Relaxed structures: Mo4S5Se3

In Mo4S5Se3, one Se atom in 9 (site 2 of 3) was replaced by As, I or Bi. All runs used one cell of 36 atoms, in which the atoms and the lattice relaxed.

As substituting for Se (site 2 of 3) in Mo4S5Se3 (P3m1), 1 in 9, relaxed in PBE+D3(BJ):
{"group": "P31m", "cell": {"a": 5.534, "c": 24.503}, "sites": [["As", "1a", 0, 0, 0.8029], ["Mo", "1a", 0, 0, 0.1274], ["Mo", "1a", 0, 0, 0.6252], ["Mo", "2b", "1/3", "2/3", 0.1273], ["Mo", "2b", "1/3", "2/3", 0.6255], ["Mo", "3c", 0, 0.3329, 0.8738], ["Mo", "3c", 0, 0.3333, 0.371], ["S", "1a", 0, 0, 0.3083], ["S", "2b", "1/3", "2/3", 0.3083], ["S", "3c", 0, 0.3316, 0.6888], ["S", "3c", 0, 0.3332, 0.064], ["S", "3c", 0, 0.3334, 0.1906], ["S", "3c", 0, 0.3339, 0.5622], ["Se", "1a", 0, 0, 0.441], ["Se", "1a", 0, 0, 0.943], ["Se", "2b", "1/3", "2/3", 0.441], ["Se", "2b", "1/3", "2/3", 0.8045], ["Se", "2b", "1/3", "2/3", 0.9439]]}

Bi substituting for Se (site 2 of 3) in Mo4S5Se3 (P3m1), 1 in 9, relaxed in PBE+D3(BJ):
{"group": "P31m", "cell": {"a": 5.525, "c": 25.04}, "sites": [["Bi", "1a", 0, 0, 0.2069], ["Mo", "1a", 0, 0, 0.3809], ["Mo", "1a", 0, 0, 0.8699], ["Mo", "2b", "1/3", "2/3", 0.3813], ["Mo", "2b", "1/3", "2/3", 0.8699], ["Mo", "3c", 0, 0.665, 0.1184], ["Mo", "3c", 0, 0.6667, 0.6303], ["S", "1a", 0, 0, 0.6917], ["S", "2b", "1/3", "2/3", 0.6917], ["S", "3c", 0, 0.6653, 0.319], ["S", "3c", 0, 0.6666, 0.8079], ["S", "3c", 0, 0.6668, 0.9319], ["S", "3c", 0, 0.6671, 0.4432], ["Se", "1a", 0, 0, 0.0515], ["Se", "1a", 0, 0, 0.5617], ["Se", "2b", "1/3", "2/3", 0.0502], ["Se", "2b", "1/3", "2/3", 0.1878], ["Se", "2b", "1/3", "2/3", 0.5617]]}
